Relaxed structures: MoWS2Te2

The amount of Br in MoWS2Te2 was varied, by putting it in place of one S atom (site 3 of 4) in cells of 36 and 12 atoms. In each cell the atoms and the lattice relaxed.

MoWS2Te2 (P3m1), relaxed in PBE+D3(BJ) (VASP):
{"group": "P3m1", "cell": {"a": 3.318, "c": 25.784}, "sites": [["Mo", "1a", 0, 0, 0.1223], ["Mo", "1a", 0, 0, 0.6216], ["S", "1a", 0, 0, 0.4305], ["S", "1a", 0, 0, 0.9523], ["S", "1c", "2/3", "1/3", 0.0638], ["S", "1c", "2/3", "1/3", 0.1808], ["Te", "1a", 0, 0, 0.2981], ["Te", "1a", 0, 0, 0.8201], ["Te", "1c", "2/3", "1/3", 0.5481], ["Te", "1c", "2/3", "1/3", 0.6948], ["W", "1c", "2/3", "1/3", 0.3728], ["W", "1c", "2/3", "1/3", 0.8949]]}

Br substituting for S (site 3 of 4) in MoWS2Te2 (P3m1), 8.33% Br, spin-polarized, relaxed in PBE+D3(BJ) (VASP):
{"group": "P31m", "cell": {"a": 5.774, "c": 25.854}, "sites": [["Br", "1a", 0, 0, 0.0574], ["Mo", "3c", 0, 0.3334, 0.6215], ["Mo", "3c", 0, 0.3462, 0.1248], ["S", "1a", 0, 0, 0.1793], ["S", "2b", "1/3", "2/3", 0.0666], ["S", "2b", "1/3", "2/3", 0.1837], ["S", "3c", 0, 0.3335, 0.431], ["S", "3c", 0, 0.3343, 0.9501], ["Te", "1a", 0, 0, 0.5484], ["Te", "1a", 0, 0, 0.6941], ["Te", "2b", "1/3", "2/3", 0.5484], ["Te", "2b", "1/3", "2/3", 0.6941], ["Te", "3c", 0, 0.3329, 0.2994], ["Te", "3c", 0, 0.3333, 0.8185], ["W", "1a", 0, 0, 0.3738], ["W", "1a", 0, 0, 0.8929], ["W", "2b", "1/3", "2/3", 0.3736], ["W", "2b", "1/3", "2/3", 0.8928]]}

Br substituting for S (site 3 of 4) in MoWS2Te2 (P3m1), 25% Br, relaxed in PBE+D3(BJ) (VASP):
12
Lattice="-1.668 -2.8891 0 3.336 0 0 0 0 26.222" pbc="T T T"
Br 0 -1.926 1.567
Mo 0 0 3.464
S 0 -1.926 4.917
Te 0 0 7.959
W 0 -1.926 9.882
S 0 0 11.358
Te 0 -1.926 14.374
Mo 0 0 16.26
Te 0 -1.926 18.138
Te 0 0 21.364
W 0 -1.926 23.285
S 0 0 24.766
